Relaxed structures: LuNbS6

Sheets with different numbers of (001) layers were taken from layered LuNbS6, stacked as in the bulk. Indices refer to the conventional cell of the ordered crystal (Pm). Each sheet stands free in vacuum, and its atoms and in-plane lattice relaxed.

A sheet of LuNbS6 (Pm), 1 layer, relaxed in PBE+D3(BJ) (VASP):
8
Lattice="3.4432 0 0 0 5.0663 0 0 0 19.1872" pbc="T T F"
S 0 0.773 6.483
S 0 2.809 6.483
Nb 1.722 1.791 8.063
S 1.722 4.324 8.84
S 0 1.791 9.874
Lu 0 4.324 10.844
S 1.722 0.286 12.656
S 1.722 3.296 12.656

A sheet of LuNbS6 (Pm), 2 layers, relaxed in PBE+D3(BJ) (VASP):
16
Lattice="3.4566 0 0 0 5.0602 0 0 0 28.1221" pbc="T T F"
S 0 2.826 6.45
S 0 0.791 6.452
Nb 1.728 1.809 8.031
S 1.728 4.341 8.81
S 0 1.81 9.834
Lu 0 4.341 10.809
S 1.728 3.233 12.527
S 1.728 0.241 12.652
S 0 1.829 15.462
S 0 3.861 15.497
Nb 1.728 2.83 17.033
S 1.728 0.303 17.816
S 0 2.83 18.845
Lu 0 0.301 19.82
S 1.728 1.328 21.621
S 1.728 4.33 21.618
